Crystal record: Pr8CoGa3 (P63mc)

The starting structure is Materials Project mp-504742.

Method
VASP relaxed the atoms and the lattice in PBE, with PBE PAW potentials (Co, Ga_d, Pr_3), a 520 eV cutoff, Gaussian smearing of 0.1 eV and 3×3×4 k-points along the computed cell's own vectors. The spins are collinear and spin–orbit coupling is left out, so no moment has an orbital part. An atom's moment is the part within a sphere round it, so the atoms' moments needn't add up to the cell's.

Computing times, on virtual CPUs of a shared Intel Xeon server
Method | k-points | Work | Runs | Total CPU time
PBE (VASP) | 3×3×4 | 1 cell of 24 atoms, relaxed | 4 | 4.8 h
A total includes any relaxation, mostly from another method's geometry, and further runs for band edges, spin states, other properties or references, whose cells and meshes can differ.

The 4f electrons of Pr are frozen in the core, as in Pr³⁺, so no computed moment includes theirs. By Hund's rules the free ion has 3.2 μB, from spin and orbit together, and a crystal's field can lower that. The PBE formation energy is against the pure elements, each relaxed by the same method, and has no fitted corrections. In a test on known compounds, such values lay typically 0.05 eV per atom from measured enthalpies, and over 0.18 in one case of ten. It doesn't show whether the crystal is stable against other compounds.

Results
Net spin moment of the 24-atom cell, without the 4f electrons of Pr: PBE gives 0.00 μB
Formation energy: PBE gives −0.317 eV/atom
Volume: PBE gives 28.54 Å³ per atom

In PBE the state given has no atom with a moment of 0.1 μB or more, and no gap or one of under 0.1 eV. Its spins started with sizes of 2.5 μB on Co. The crystal was first relaxed from a start with parallel spins, and one other pattern of signs was then tried at that geometry. That ended with much the same moments as the first. An order that wasn't tried may lie lower. The relaxation kept the symmetry of the atoms and their starting spins. Any distortions of under 0.02 Å were then averaged out.

Structure
The crystal is hexagonal (P63mc). Its 24-atom cell in extended XYZ format, in Å:
24
Lattice="10.5457 0 0 -5.2729 9.1329 0 0 0 7.1108" pbc="T T T"
Co 5.273 3.044 3.953
Co 0 6.089 0.398
Ga 5.273 6.131 0.266
Ga -2.673 7.632 3.821
Ga 2.673 7.632 3.821
Ga 2.6 1.501 0.266
Ga 7.946 1.501 0.266
Ga 0 3.002 3.821
Pr 5.273 6.019 3.48
Pr -2.576 7.576 7.035
Pr 2.576 7.576 7.035
Pr 2.696 1.557 3.48
Pr 7.849 1.557 3.48
Pr 0 3.114 7.035
Pr 5.273 3.044 1.269
Pr 0 6.089 4.824
Pr 5.273 0.71 5.63
Pr 2.022 4.921 2.074
Pr -2.022 4.921 2.074
Pr 7.294 4.211 5.63
Pr 3.251 4.211 5.63
Pr 0 8.423 2.074
Pr 0 0 5.497
Pr 0 0 1.942

Spin moments in μB, without the 4f electrons of Pr, in the same order of atoms:
PBE: 0.00 0.00 0.00 0.00 0.00 0.00 0.00 0.00 0.00 0.00 0.00 0.00 0.00 0.00 0.00 0.00 0.00 0.00 0.00 0.00 0.00 0.00 0.00 0.00

Experiment
The measured lattice constant a is 10.4614 Å at 295 K (Tanaka et al., 2025), while PBE gives 10.546 Å. The measured lattice constant c is 6.9033 Å at 295 K (Tanaka et al., 2025), while PBE gives 7.111 Å.